Crystal record: Ti3HfC3N (Amm2)

This crystal was built from Ti3NbC3N (Amm2; itself made from TiC by substitution) by replacing Nb by Hf.

Method
r2SCAN: meta-GGA DFT (our DFT code), gave the structure
PBEsol: plane-wave DFT (our DFT code), relaxed for itself

Computing times, on virtual CPUs of a shared AMD EPYC server
Method | k-points | One run
r2SCAN (our DFT code) | 11×7×7 | 72 s on 1 CPU
PBEsol (our DFT code) | 11×7×7 | 53 s on 1 CPU
OFR2 (VASP) | 11×7×7 | not given
r2SCAN+D3(BJ)-ATM+SOC (our DFT code) | 11×7×7 | 1.8 min on 2 CPUs
HSE06 (our DFT code) | 9×6×6 | 62 s on 4 CPUs
One run is the wall time to compute the 8-atom cell from scratch, at fixed geometry with those k-points, plus any analysis of its bands, orbitals and charges, which differs between methods.

The formation energy's elemental references include diamond-cubic C. The resistivity is only the part that phonons cause in a perfect, ordered crystal, by the Boltzmann equation with harmonic phonons and no thermal expansion. In tests, half of 74 compounds measured 1.1 to 2 times r2SCAN's value, or 1.2 to 2.1 times PBEsol's, in part from their defects. A quarter measured more, carbides often several times as much, and a few about a third less than was computed. Spin-orbit coupling is left out, and can matter with Hf: in tests with Ta, W, Re, Ir and Pt, leaving it out put the resistivity 4 to 36% low. The mean over directions is the inverse of the mean conductivity, and is near a polycrystal's value.

Structure
data_Ti3HfC3N
_symmetry_space_group_name_H-M 'Amm2'
_symmetry_Int_Tables_number 38
_cell_length_a 3.112
_cell_length_b 6.223
_cell_length_c 8.744
_cell_angle_alpha 90
_cell_angle_beta 90
_cell_angle_gamma 90
loop_
_atom_site_label
_atom_site_fract_x
_atom_site_fract_y
_atom_site_fract_z
C1 0 0.2412 0
C2 0.5 0 0.2456
N1 0.5 0 0.7538
Ti1 0 0.2455 0.25
Ti2 0.5 0 0.9979
Hf1 0.5 0 0.5027

Properties
Property | Method and value
Formation energy (eV/atom) | r2SCAN gives −1.281, PBEsol gives −1.177
Volume per atom (Å³) | r2SCAN gives 10.59, PBEsol gives 10.36
Resistivity from phonons at 300 K (mean over directions), in μΩ cm | r2SCAN gives 15.6, PBEsol gives 14.8
Bulk modulus (GPa) | PBEsol gives 267

It has no band gap in r2SCAN, and the states at the Fermi level are mainly Ti d. It has none in HSE06 either.

Stability
At 0 K, r2SCAN finds no imaginary vibration in a supercell of 128 atoms.